Relaxed structures: IrPdCuGa

In IrPdCuGa, every Pd atom was replaced by Zn, Ag or Pt. Each began in the structure of IrPdCuGa, and the atoms and the lattice relaxed within its symmetry.

IrPdCuGa (F-43m), relaxed in LDA (GPAW):
{"group": "F-43m", "cell": {"a": 5.926}, "sites": [["Cu", "4c", 0.25, 0.25, 0.25], ["Ga", "4d", 0.25, 0.25, 0.75], ["Ir", "4a", 0, 0, 0], ["Pd", "4b", 0, 0, 0.5]]}

IrPdCuGa (F-43m), relaxed in MS0 (VASP):
{"group": "F-43m", "cell": {"a": 5.947}, "sites": [["Cu", "4c", 0.25, 0.25, 0.25], ["Ga", "4d", 0.25, 0.25, 0.75], ["Ir", "4a", 0, 0, 0], ["Pd", "4b", 0, 0, 0.5]]}

IrPdCuGa (F-43m), relaxed in r2SCAN+rVV10+SOC (our DFT code):
{"group": "F-43m", "cell": {"a": 5.975}, "sites": [["Cu", "4c", 0.25, 0.25, 0.25], ["Ga", "4d", 0.25, 0.25, 0.75], ["Ir", "4a", 0, 0, 0], ["Pd", "4b", 0, 0, 0.5]]}

IrPdCuGa (F-43m), relaxed in HSEsol+SOC (our DFT code):
{"group": "F-43m", "cell": {"a": 5.948}, "sites": [["Cu", "4c", 0.25, 0.25, 0.25], ["Ga", "4d", 0.25, 0.25, 0.75], ["Ir", "4a", 0, 0, 0], ["Pd", "4b", 0, 0, 0.5]]}

IrPdCuGa (F-43m), relaxed in optB88-vdW (SIESTA):
{"group": "F-43m", "cell": {"a": 6.07}, "sites": [["Cu", "4c", 0.25, 0.25, 0.25], ["Ga", "4d", 0.25, 0.25, 0.75], ["Ir", "4a", 0, 0, 0], ["Pd", "4b", 0, 0, 0.5]]}

IrZnCuGa (F-43m), unstable to distortion according to a learned potential, relaxed in PBEsol (our DFT code):
{"group": "F-43m", "cell": {"a": 5.968}, "sites": [["Cu", "4c", 0.25, 0.25, 0.25], ["Ga", "4d", 0.25, 0.25, 0.75], ["Ir", "4a", 0, 0, 0], ["Zn", "4b", 0, 0, 0.5]]}

IrZnCuGa (F-43m), unstable to distortion according to a learned potential, relaxed in LDA (GPAW):
{"group": "F-43m", "cell": {"a": 5.917}, "sites": [["Cu", "4c", 0.25, 0.25, 0.25], ["Ga", "4d", 0.25, 0.25, 0.75], ["Ir", "4a", 0, 0, 0], ["Zn", "4b", 0, 0, 0.5]]}

IrZnCuGa (F-43m), unstable to distortion according to a learned potential, relaxed in MS0 (VASP):
{"group": "F-43m", "cell": {"a": 5.948}, "sites": [["Cu", "4c", 0.25, 0.25, 0.25], ["Ga", "4d", 0.25, 0.25, 0.75], ["Ir", "4a", 0, 0, 0], ["Zn", "4b", 0, 0, 0.5]]}

IrZnCuGa (F-43m), unstable to distortion according to a learned potential, relaxed in r2SCAN+rVV10+SOC (our DFT code):
{"group": "F-43m", "cell": {"a": 5.967}, "sites": [["Cu", "4c", 0.25, 0.25, 0.25], ["Ga", "4d", 0.25, 0.25, 0.75], ["Ir", "4a", 0, 0, 0], ["Zn", "4b", 0, 0, 0.5]]}

IrZnCuGa (F-43m), unstable to distortion according to a learned potential, relaxed in HSEsol+SOC (our DFT code):
{"group": "F-43m", "cell": {"a": 5.958}, "sites": [["Cu", "4c", 0.25, 0.25, 0.25], ["Ga", "4d", 0.25, 0.25, 0.75], ["Ir", "4a", 0, 0, 0], ["Zn", "4b", 0, 0, 0.5]]}

IrZnCuGa (F-43m), unstable to distortion according to a learned potential, relaxed in HSE06 (our DFT code):
{"group": "F-43m", "cell": {"a": 6.015}, "sites": [["Cu", "4c", 0.25, 0.25, 0.25], ["Ga", "4d", 0.25, 0.25, 0.75], ["Ir", "4a", 0, 0, 0], ["Zn", "4b", 0, 0, 0.5]]}

IrZnCuGa (F-43m), unstable to distortion according to a learned potential, relaxed in optB88-vdW (SIESTA):
{"group": "F-43m", "cell": {"a": 6.073}, "sites": [["Cu", "4c", 0.25, 0.25, 0.25], ["Ga", "4d", 0.25, 0.25, 0.75], ["Ir", "4a", 0, 0, 0], ["Zn", "4b", 0, 0, 0.5]]}

IrAgCuGa (F-43m), relaxed in PBEsol (our DFT code):
{"group": "F-43m", "cell": {"a": 6.058}, "sites": [["Ag", "4b", 0, 0, 0.5], ["Cu", "4c", 0.25, 0.25, 0.25], ["Ga", "4d", 0.25, 0.25, 0.75], ["Ir", "4a", 0, 0, 0]]}

IrAgCuGa (F-43m), relaxed in LDA (GPAW):
{"group": "F-43m", "cell": {"a": 6.005}, "sites": [["Ag", "4b", 0, 0, 0.5], ["Cu", "4c", 0.25, 0.25, 0.25], ["Ga", "4d", 0.25, 0.25, 0.75], ["Ir", "4a", 0, 0, 0]]}

IrAgCuGa (F-43m), relaxed in MS0 (VASP):
{"group": "F-43m", "cell": {"a": 6.041}, "sites": [["Ag", "4b", 0, 0, 0.5], ["Cu", "4c", 0.25, 0.25, 0.25], ["Ga", "4d", 0.25, 0.25, 0.75], ["Ir", "4a", 0, 0, 0]]}

IrAgCuGa (F-43m), relaxed in r2SCAN+rVV10+SOC (our DFT code):
{"group": "F-43m", "cell": {"a": 6.065}, "sites": [["Ag", "4b", 0, 0, 0.5], ["Cu", "4c", 0.25, 0.25, 0.25], ["Ga", "4d", 0.25, 0.25, 0.75], ["Ir", "4a", 0, 0, 0]]}

IrAgCuGa (F-43m), relaxed in HSEsol+SOC (our DFT code):
{"group": "F-43m", "cell": {"a": 6.044}, "sites": [["Ag", "4b", 0, 0, 0.5], ["Cu", "4c", 0.25, 0.25, 0.25], ["Ga", "4d", 0.25, 0.25, 0.75], ["Ir", "4a", 0, 0, 0]]}

IrAgCuGa (F-43m), relaxed in HSE06 (our DFT code):
{"group": "F-43m", "cell": {"a": 6.102}, "sites": [["Ag", "4b", 0, 0, 0.5], ["Cu", "4c", 0.25, 0.25, 0.25], ["Ga", "4d", 0.25, 0.25, 0.75], ["Ir", "4a", 0, 0, 0]]}

IrAgCuGa (F-43m), relaxed in optB88-vdW (SIESTA):
{"group": "F-43m", "cell": {"a": 6.181}, "sites": [["Ag", "4b", 0, 0, 0.5], ["Cu", "4c", 0.25, 0.25, 0.25], ["Ga", "4d", 0.25, 0.25, 0.75], ["Ir", "4a", 0, 0, 0]]}

IrPtCuGa (F-43m), relaxed in PBEsol (our DFT code):
{"group": "F-43m", "cell": {"a": 5.99}, "sites": [["Cu", "4c", 0.25, 0.25, 0.25], ["Ga", "4d", 0.25, 0.25, 0.75], ["Ir", "4a", 0, 0, 0], ["Pt", "4b", 0, 0, 0.5]]}

IrPtCuGa (F-43m), relaxed in LDA (GPAW):
{"group": "F-43m", "cell": {"a": 5.949}, "sites": [["Cu", "4c", 0.25, 0.25, 0.25], ["Ga", "4d", 0.25, 0.25, 0.75], ["Ir", "4a", 0, 0, 0], ["Pt", "4b", 0, 0, 0.5]]}

IrPtCuGa (F-43m), relaxed in MS0 (VASP):
{"group": "F-43m", "cell": {"a": 5.956}, "sites": [["Cu", "4c", 0.25, 0.25, 0.25], ["Ga", "4d", 0.25, 0.25, 0.75], ["Ir", "4a", 0, 0, 0], ["Pt", "4b", 0, 0, 0.5]]}

IrPtCuGa (F-43m), relaxed in r2SCAN+rVV10+SOC (our DFT code):
{"group": "F-43m", "cell": {"a": 5.989}, "sites": [["Cu", "4c", 0.25, 0.25, 0.25], ["Ga", "4d", 0.25, 0.25, 0.75], ["Ir", "4a", 0, 0, 0], ["Pt", "4b", 0, 0, 0.5]]}

IrPtCuGa (F-43m), relaxed in HSEsol+SOC (our DFT code):
{"group": "F-43m", "cell": {"a": 5.962}, "sites": [["Cu", "4c", 0.25, 0.25, 0.25], ["Ga", "4d", 0.25, 0.25, 0.75], ["Ir", "4a", 0, 0, 0], ["Pt", "4b", 0, 0, 0.5]]}

IrPtCuGa (F-43m), relaxed in HSE06 (our DFT code):
{"group": "F-43m", "cell": {"a": 6.011}, "sites": [["Cu", "4c", 0.25, 0.25, 0.25], ["Ga", "4d", 0.25, 0.25, 0.75], ["Ir", "4a", 0, 0, 0], ["Pt", "4b", 0, 0, 0.5]]}

IrPtCuGa (F-43m), relaxed in optB88-vdW (SIESTA):
{"group": "F-43m", "cell": {"a": 6.095}, "sites": [["Cu", "4c", 0.25, 0.25, 0.25], ["Ga", "4d", 0.25, 0.25, 0.75], ["Ir", "4a", 0, 0, 0], ["Pt", "4b", 0, 0, 0.5]]}

IrAgCuGa (F-43m), held on the lattice of IrPdCuGa, relaxed in r2SCAN (our DFT code):
{"group": "F-43m", "cell": {"a": 5.995}, "sites": [["Ag", "4b", 0, 0, 0.5], ["Cu", "4c", 0.25, 0.25, 0.25], ["Ga", "4d", 0.25, 0.25, 0.75], ["Ir", "4a", 0, 0, 0]]}

IrAgCuGa (F-43m), held on the lattice of IrPdCuGa, relaxed in PBEsol (our DFT code):
{"group": "F-43m", "cell": {"a": 5.971}, "sites": [["Ag", "4b", 0, 0, 0.5], ["Cu", "4c", 0.25, 0.25, 0.25], ["Ga", "4d", 0.25, 0.25, 0.75], ["Ir", "4a", 0, 0, 0]]}

IrAgCuGa (F-43m), held on the lattice of IrPdCuGa, relaxed in LDA (GPAW):
{"group": "F-43m", "cell": {"a": 5.926}, "sites": [["Ag", "4b", 0, 0, 0.5], ["Cu", "4c", 0.25, 0.25, 0.25], ["Ga", "4d", 0.25, 0.25, 0.75], ["Ir", "4a", 0, 0, 0]]}

IrAgCuGa (F-43m), held on the lattice of IrPdCuGa, relaxed in MS0 (VASP):
{"group": "F-43m", "cell": {"a": 5.947}, "sites": [["Ag", "4b", 0, 0, 0.5], ["Cu", "4c", 0.25, 0.25, 0.25], ["Ga", "4d", 0.25, 0.25, 0.75], ["Ir", "4a", 0, 0, 0]]}

IrAgCuGa (F-43m), held on the lattice of IrPdCuGa, relaxed in r2SCAN+rVV10+SOC (our DFT code):
{"group": "F-43m", "cell": {"a": 5.975}, "sites": [["Ag", "4b", 0, 0, 0.5], ["Cu", "4c", 0.25, 0.25, 0.25], ["Ga", "4d", 0.25, 0.25, 0.75], ["Ir", "4a", 0, 0, 0]]}

IrAgCuGa (F-43m), held on the lattice of IrPdCuGa, relaxed in HSEsol+SOC (our DFT code):
{"group": "F-43m", "cell": {"a": 5.948}, "sites": [["Ag", "4b", 0, 0, 0.5], ["Cu", "4c", 0.25, 0.25, 0.25], ["Ga", "4d", 0.25, 0.25, 0.75], ["Ir", "4a", 0, 0, 0]]}

IrAgCuGa (F-43m), held on the lattice of IrPdCuGa, relaxed in HSE06 (our DFT code):
{"group": "F-43m", "cell": {"a": 5.999}, "sites": [["Ag", "4b", 0, 0, 0.5], ["Cu", "4c", 0.25, 0.25, 0.25], ["Ga", "4d", 0.25, 0.25, 0.75], ["Ir", "4a", 0, 0, 0]]}

IrAgCuGa (F-43m), held on the lattice of IrPdCuGa, relaxed in optB88-vdW (SIESTA):
{"group": "F-43m", "cell": {"a": 6.07}, "sites": [["Ag", "4b", 0, 0, 0.5], ["Cu", "4c", 0.25, 0.25, 0.25], ["Ga", "4d", 0.25, 0.25, 0.75], ["Ir", "4a", 0, 0, 0]]}
